Relaxed structures: Zr3Cl4F2

A uniaxial stress strained a sheet of Zr3Cl4F2 in its plane, at right angles to a shortest lattice vector. Positive strain is tensile. The atoms and the rest of the lattice relaxed, so that the only stress is the imposed one.

A sheet of Zr3Cl4F2, -1.5% uniaxial strain in its plane, at right angles to a shortest lattice vector, relaxed in PBEsol (VASP):
9
Lattice="0 5.6257 0 -4.7843 -2.8128 0 0 0 16.2468" pbc="T T F"
Cl -4.778 -0.943 6.334
Cl -3.199 1.872 6.351
F -1.593 -0.935 6.866
Zr -3.19 -0.012 8.123
Zr -0.014 0.013 8.128
Zr -1.581 2.826 8.119
F -0.002 1.877 9.381
Cl -3.18 1.872 9.896
Cl -1.601 4.682 9.913

A sheet of Zr3Cl4F2, -0.75% uniaxial strain in its plane, at right angles to a shortest lattice vector, relaxed in PBEsol (VASP):
9
Lattice="0 5.6173 0 -4.8207 -2.8087 0 0 0 16.2468" pbc="T T F"
Cl -4.818 -0.939 6.338
Cl -3.219 1.871 6.356
F -1.606 -0.935 6.87
Zr -3.214 -0.015 8.123
Zr -0.014 0.011 8.126
Zr -1.593 2.82 8.121
F -0.001 1.874 9.377
Cl -3.209 1.871 9.891
Cl -1.61 4.678 9.909

A sheet of Zr3Cl4F2, +0.75% uniaxial strain in its plane, at right angles to a shortest lattice vector, relaxed in PBEsol (VASP):
9
Lattice="0 5.6006 0 -4.8936 -2.8003 0 0 0 16.2468" pbc="T T F"
Cl -0.003 1.87 6.345
Cl -3.258 1.868 6.366
F -1.632 4.666 6.878
Zr -3.262 -0.021 8.123
Zr -0.016 0.007 8.121
Zr -1.615 2.808 8.126
F -4.893 -0.935 9.369
Cl -1.628 -0.93 9.901
Cl -3.267 1.868 9.881

A sheet of Zr3Cl4F2, +1.5% uniaxial strain in its plane, at right angles to a shortest lattice vector, relaxed in PBEsol (VASP):
9
Lattice="0 5.5921 0 -4.93 -2.796 0 0 0 16.2468" pbc="T T F"
Cl -0.006 1.87 6.349
Cl -3.278 1.867 6.371
F -1.645 4.658 6.881
Zr -3.287 -0.023 8.123
Zr -0.017 0.005 8.119
Zr -1.626 2.801 8.128
F -4.928 -0.934 9.366
Cl -1.638 -0.926 9.898
Cl -3.296 1.867 9.876

A sheet of Zr3Cl4F2, +1.5% uniaxial strain in its plane, at right angles to a shortest lattice vector, other dimensions held, relaxed in PBEsol (VASP):
9
Lattice="0 5.6085 0 -4.93 -2.8043 0 0 0 16.2468" pbc="T T F"
Cl -3.279 1.872 6.373
Cl -0.005 1.874 6.351
F -1.645 4.672 6.883
Zr -3.287 -0.023 8.123
Zr -0.017 0.006 8.12
Zr -1.626 2.81 8.127
F -4.928 -0.937 9.364
Cl -1.639 -0.93 9.896
Cl -3.294 1.872 9.873
